Relaxed structures: Ba4SrSn5O15

In Ba4SrSn5O15, every Sr atom was replaced by Ca or Pb. Each began in the structure of Ba4SrSn5O15, and the atoms and the lattice relaxed within its symmetry.

Ba4SrSn5O15 (P4/mmm), relaxed in r2SCAN (VASP):
{"group": "P4/mmm", "cell": {"a": 4.122, "c": 20.608}, "sites": [["Ba", "2h", 0.5, 0.5, 0.198], ["Ba", "2h", 0.5, 0.5, 0.3994], ["O", "1a", 0, 0, 0], ["O", "2e", 0, 0.5, 0.5], ["O", "2g", 0, 0, 0.1986], ["O", "2g", 0, 0, 0.3995], ["O", "4i", 0, 0.5, 0.0965], ["O", "4i", 0, 0.5, 0.2989], ["Sn", "1b", 0, 0, 0.5], ["Sn", "2g", 0, 0, 0.0982], ["Sn", "2g", 0, 0, 0.299], ["Sr", "1c", 0.5, 0.5, 0]]}

Ba4SrSn5O15 (P4/mmm), relaxed in LDA (Quantum ESPRESSO):
{"group": "P4/mmm", "cell": {"a": 4.075, "c": 20.372}, "sites": [["Ba", "2h", 0.5, 0.5, 0.1979], ["Ba", "2h", 0.5, 0.5, 0.3994], ["O", "1a", 0, 0, 0], ["O", "2e", 0, 0.5, 0.5], ["O", "2g", 0, 0, 0.1985], ["O", "2g", 0, 0, 0.3995], ["O", "4i", 0, 0.5, 0.0962], ["O", "4i", 0, 0.5, 0.2988], ["Sn", "1b", 0, 0, 0.5], ["Sn", "2g", 0, 0, 0.0982], ["Sn", "2g", 0, 0, 0.299], ["Sr", "1c", 0.5, 0.5, 0]]}

Ba4CaSn5O15 (P4/mmm), unstable to distortion according to a learned potential, relaxed in LDA (Quantum ESPRESSO):
{"group": "P4/mmm", "cell": {"a": 4.068, "c": 20.33}, "sites": [["Ba", "2h", 0.5, 0.5, 0.1965], ["Ba", "2h", 0.5, 0.5, 0.399], ["Ca", "1c", 0.5, 0.5, 0], ["O", "1a", 0, 0, 0], ["O", "2e", 0, 0.5, 0.5], ["O", "2g", 0, 0, 0.1976], ["O", "2g", 0, 0, 0.3991], ["O", "4i", 0, 0.5, 0.094], ["O", "4i", 0, 0.5, 0.298], ["Sn", "1b", 0, 0, 0.5], ["Sn", "2g", 0, 0, 0.097], ["Sn", "2g", 0, 0, 0.2983]]}

Ba4PbSn5O15 (P4/mmm), relaxed in r2SCAN (VASP):
{"group": "P4/mmm", "cell": {"a": 4.125, "c": 20.617}, "sites": [["Ba", "2h", 0.5, 0.5, 0.1985], ["Ba", "2h", 0.5, 0.5, 0.3996], ["O", "1a", 0, 0, 0], ["O", "2e", 0, 0.5, 0.5], ["O", "2g", 0, 0, 0.1988], ["O", "2g", 0, 0, 0.3996], ["O", "4i", 0, 0.5, 0.0982], ["O", "4i", 0, 0.5, 0.2991], ["Pb", "1c", 0.5, 0.5, 0], ["Sn", "1b", 0, 0, 0.5], ["Sn", "2g", 0, 0, 0.0984], ["Sn", "2g", 0, 0, 0.2992]]}

Ba4PbSn5O15 (P4/mmm), relaxed in LDA (Quantum ESPRESSO):
{"group": "P4/mmm", "cell": {"a": 4.08, "c": 20.386}, "sites": [["Ba", "2h", 0.5, 0.5, 0.1984], ["Ba", "2h", 0.5, 0.5, 0.3995], ["O", "1a", 0, 0, 0], ["O", "2e", 0, 0.5, 0.5], ["O", "2g", 0, 0, 0.1988], ["O", "2g", 0, 0, 0.3996], ["O", "4i", 0, 0.5, 0.0983], ["O", "4i", 0, 0.5, 0.2991], ["Pb", "1c", 0.5, 0.5, 0], ["Sn", "1b", 0, 0, 0.5], ["Sn", "2g", 0, 0, 0.0985], ["Sn", "2g", 0, 0, 0.2992]]}
